Relaxed structures: CaN2

Films of CaN2 with (100) faces were cut to different thicknesses. Each has the bulk's composition, and bare surfaces. The in-plane lattice was held at the bulk's, and all atoms relaxed.

CaN2 (I4/mmm), relaxed in PBE (Quantum ESPRESSO):
{"group": "I4/mmm", "cell": {"a": 3.614, "c": 5.965}, "sites": [["Ca", "2a", 0, 0, 0], ["N", "4e", 0, 0, 0.3947]]}

The (100) surface of CaN2 (I4/mmm), 3.6 Å film, relaxed in PBE (Quantum ESPRESSO):
6
Lattice="5.9646 0 0 0 3.6142 0 0 0 14.8076" pbc="T T F"
N 0.621 1.807 6.456
N 5.343 1.807 6.456
Ca 2.982 1.807 6.815
Ca 0 0 7.992
N 2.361 0 8.352
N 3.604 0 8.352

The (100) surface of CaN2 (I4/mmm), 5.4 Å film, relaxed in PBE (Quantum ESPRESSO):
9
Lattice="5.9646 0 0 0 3.6142 0 0 0 16.6152" pbc="T T F"
N 0.597 1.807 6.373
N 5.367 1.807 6.373
Ca 2.982 1.807 6.8
Ca 0 0 8.308
N 2.298 0 8.308
N 3.666 0 8.308
Ca 2.982 1.807 9.815
N 0.597 1.807 10.242
N 5.367 1.807 10.242

The (100) surface of CaN2 (I4/mmm), 7.2 Å film, relaxed in PBE (Quantum ESPRESSO):
12
Lattice="5.9646 0 0 0 3.6142 0 0 0 18.4228" pbc="T T F"
N 0.6 1.807 6.413
N 5.365 1.807 6.413
Ca 2.982 1.807 6.758
Ca 0 0 8.306
N 2.33 0 8.251
N 3.634 0 8.251
Ca 2.982 1.807 10.117
N 0.652 1.807 10.172
N 5.313 1.807 10.172
Ca 0 0 11.665
N 2.383 0 12.01
N 3.582 0 12.01

The (100) surface of CaN2 (I4/mmm), 9.0 Å film, relaxed in PBE (Quantum ESPRESSO):
15
Lattice="5.9646 0 0 0 3.6142 0 0 0 20.2304" pbc="T T F"
N 0.601 1.807 6.41
N 5.363 1.807 6.41
Ca 2.982 1.807 6.81
Ca 0 0 8.246
N 2.326 0 8.301
N 3.638 0 8.301
N 0.616 1.807 10.115
Ca 2.982 1.807 10.115
N 5.348 1.807 10.115
N 2.326 0 11.93
N 3.638 0 11.93
Ca 0 0 11.985
Ca 2.982 1.807 13.421
N 0.601 1.807 13.821
N 5.363 1.807 13.821
